Relaxed structures: Nb7Sn

Biaxial strain was applied to Nb7Sn in the (110) plane. Positive strain is tensile. Indices refer to the conventional cell of the ordered crystal (I4/mmm). On the cubic axes of the simpler crystal in which Nb and Sn aren't told apart, (110) is of the type {100}. The atoms and the rest of the lattice relaxed, so that the only stress is the imposed one.

Nb7Sn (I4/mmm), -1.2% biaxial strain in the (110) plane, relaxed in r2SCAN:
{"group": "Fmmm", "cell": {"a": 6.557, "b": 6.731, "c": 13.272}, "sites": [["Nb", "4a", 0, 0, 0], ["Nb", "8i", 0, 0, 0.2484], ["Nb", "16j", 0.25, 0.25, 0.1316], ["Sn", "4b", 0, 0, 0.5]]}

Nb7Sn (I4/mmm), -1.2% biaxial strain in the (110) plane, relaxed in PBEsol:
{"group": "Fmmm", "cell": {"a": 6.495, "b": 6.671, "c": 13.149}, "sites": [["Nb", "4a", 0, 0, 0], ["Nb", "8i", 0, 0, 0.2486], ["Nb", "16j", 0.25, 0.25, 0.1315], ["Sn", "4b", 0, 0, 0.5]]}

Nb7Sn (I4/mmm), +1.2% biaxial strain in the (110) plane, relaxed in r2SCAN:
{"group": "Fmmm", "cell": {"a": 6.545, "b": 6.716, "c": 13.594}, "sites": [["Nb", "4a", 0, 0, 0], ["Nb", "8i", 0, 0, 0.247], ["Nb", "16j", 0.25, 0.25, 0.1323], ["Sn", "4b", 0, 0, 0.5]]}

Nb7Sn (I4/mmm), +1.2% biaxial strain in the (110) plane, relaxed in PBEsol:
{"group": "Fmmm", "cell": {"a": 6.48, "b": 6.653, "c": 13.469}, "sites": [["Nb", "4a", 0, 0, 0], ["Nb", "8i", 0, 0, 0.2471], ["Nb", "16j", 0.25, 0.25, 0.1322], ["Sn", "4b", 0, 0, 0.5]]}

Nb7Sn (I4/mmm), +2.4% biaxial strain in the (110) plane, relaxed in r2SCAN:
{"group": "Fmmm", "cell": {"a": 6.445, "b": 6.796, "c": 13.756}, "sites": [["Nb", "4a", 0, 0, 0], ["Nb", "8i", 0, 0, 0.2462], ["Nb", "16j", 0.25, 0.25, 0.132], ["Sn", "4b", 0, 0, 0.5]]}

Nb7Sn (I4/mmm), +2.4% biaxial strain in the (110) plane, relaxed in PBEsol:
{"group": "Fmmm", "cell": {"a": 6.382, "b": 6.732, "c": 13.629}, "sites": [["Nb", "4a", 0, 0, 0], ["Nb", "8i", 0, 0, 0.2462], ["Nb", "16j", 0.25, 0.25, 0.132], ["Sn", "4b", 0, 0, 0.5]]}

Nb7Sn (I4/mmm), +2.4% biaxial strain in the (110) plane, other dimensions held, relaxed in r2SCAN:
{"group": "Fmmm", "cell": {"a": 6.636, "b": 6.796, "c": 13.756}, "sites": [["Nb", "4a", 0, 0, 0], ["Nb", "8i", 0, 0, 0.2469], ["Nb", "16j", 0.25, 0.25, 0.1329], ["Sn", "4b", 0, 0, 0.5]]}

Nb7Sn (I4/mmm), +2.4% biaxial strain in the (110) plane, other dimensions held, relaxed in PBEsol:
{"group": "Fmmm", "cell": {"a": 6.574, "b": 6.732, "c": 13.629}, "sites": [["Nb", "4a", 0, 0, 0], ["Nb", "8i", 0, 0, 0.247], ["Nb", "16j", 0.25, 0.25, 0.1328], ["Sn", "4b", 0, 0, 0.5]]}
